Relaxed structures: Cr5Al

Films of Cr5Al with (101) faces were cut to different thicknesses. Each has the bulk's composition, and bare surfaces. Indices refer to the conventional cell of the ordered crystal (P4/mmm). On the cubic axes of the simpler crystal in which Al and Cr aren't told apart, (101) is of the type {310}. The in-plane lattice was held at the bulk's, and all atoms relaxed.

The (101) surface of Cr5Al (P4/mmm), 5.5 Å film, spin-polarized, relaxed in r2SCAN (doubtful):
12
Lattice="9.4042 0 0 0 2.9817 0 0 0 17.5497" pbc="T T F"
Cr 5.872 0 6.342
Cr 1.086 1.491 6.401
Cr 8.539 0 7.322
Al 3.821 1.491 7.286
Cr 1.888 0 8.252
Cr 6.571 1.491 8.299
Cr 4.723 0 9.298
Cr 0.041 1.491 9.251
Cr 7.477 0 10.228
Al 2.79 1.491 10.264
Cr 5.525 1.491 11.149
Cr 0.739 0 11.208

The (101) surface of Cr5Al (P4/mmm), 5.5 Å film, spin-polarized, relaxed in PBEsol (doubtful):
12
Lattice="9.1262 0 0 0 2.8714 0 0 0 17.5497" pbc="T T F"
Cr 5.791 0 6.568
Cr 0.965 1.436 6.72
Al 3.724 1.436 7.19
Cr 8.325 0 7.441
Cr 1.827 0 8.275
Cr 6.403 1.436 8.287
Cr 4.589 0 9.274
Cr 0.013 1.436 9.262
Cr 7.217 0 10.109
Al 2.691 1.436 10.359
Cr 5.451 1.436 10.829
Cr 0.625 0 10.982

The (101) surface of Cr5Al (P4/mmm), 8.2 Å film, spin-polarized, relaxed in r2SCAN (doubtful):
18
Lattice="9.4042 0 0 0 2.9817 0 0 0 20.2753" pbc="T T F"
Cr 5.912 0 6.239
Cr 1.093 1.491 6.329
Al 3.857 1.491 7.21
Cr 8.553 0 7.251
Cr 1.916 0 8.176
Cr 6.601 1.491 8.213
Cr 4.791 0 9.215
Cr 0.053 1.491 9.166
Cr 7.542 0 10.138
Al 2.84 1.491 10.138
Cr 0.889 0 11.06
Cr 5.628 1.491 11.11
Cr 3.764 0 12.099
Cr 8.484 1.491 12.062
Cr 6.531 0 13.024
Al 1.823 1.491 13.065
Cr 4.587 1.491 13.946
Cr 9.172 0 14.037

The (101) surface of Cr5Al (P4/mmm), 8.2 Å film, spin-polarized, relaxed in PBEsol (doubtful):
18
Lattice="9.1262 0 0 0 2.8714 0 0 0 20.2753" pbc="T T F"
Cr 5.793 0 6.595
Cr 0.872 1.436 6.701
Al 3.72 1.436 7.236
Cr 8.273 0 7.5
Cr 1.776 0 8.216
Cr 6.428 1.436 8.345
Cr 4.698 0 9.241
Cr 0.041 1.436 9.281
Cr 7.319 0 10.138
Al 2.756 1.436 10.138
Cr 0.815 0 11.034
Cr 5.472 1.436 10.995
Cr 8.211 1.436 11.93
Cr 3.737 0 12.059
Cr 6.366 0 12.776
Al 1.792 1.436 13.04
Cr 4.64 1.436 13.574
Cr 8.846 0 13.68

The (101) surface of Cr5Al (P4/mmm), 10.9 Å film, spin-polarized, relaxed in r2SCAN (doubtful):
24
Lattice="9.4042 0 0 0 2.9817 0 0 0 23.0009" pbc="T T F"
Cr 5.916 0 6.186
Cr 1.107 1.491 6.286
Al 3.855 1.491 7.133
Cr 8.564 0 7.195
Cr 1.928 0 8.124
Cr 6.614 1.491 8.15
Cr 4.807 0 9.134
Cr 0.066 1.491 9.104
Cr 7.556 0 10.069
Al 2.862 1.491 10.078
Cr 0.908 0 10.991
Cr 5.658 1.491 11.025
Cr 3.841 0 12.01
Cr 8.496 1.491 11.975
Cr 6.598 0 12.932
Al 1.888 1.491 12.923
Cr 9.347 0 13.867
Cr 4.684 1.491 13.896
Cr 2.821 0 14.877
Cr 7.54 1.491 14.851
Cr 5.59 0 15.806
Al 0.894 1.491 15.868
Cr 3.642 1.491 16.715
Cr 8.238 0 16.814

The (101) surface of Cr5Al (P4/mmm), 10.9 Å film, spin-polarized, relaxed in PBEsol (doubtful):
24
Lattice="9.1262 0 0 0 2.8714 0 0 0 23.0009" pbc="T T F"
Cr 5.801 0 6.589
Cr 0.866 1.436 6.712
Al 3.724 1.436 7.236
Cr 8.259 0 7.513
Cr 1.769 0 8.205
Cr 6.421 1.436 8.367
Cr 4.711 0 9.233
Cr 0.017 1.436 9.284
Al 2.772 1.436 10.129
Cr 7.31 0 10.172
Cr 0.799 0 10.997
Cr 5.493 1.436 11.035
Cr 3.81 0 12.003
Cr 8.242 1.436 11.966
Cr 6.425 0 12.829
Al 1.837 1.436 12.872
Cr 4.592 1.436 13.717
Cr 9.025 0 13.768
Cr 7.314 1.436 14.634
Cr 2.841 0 14.795
Cr 5.476 0 15.488
Al 0.885 1.436 15.765
Cr 3.743 1.436 16.289
Cr 7.935 0 16.412
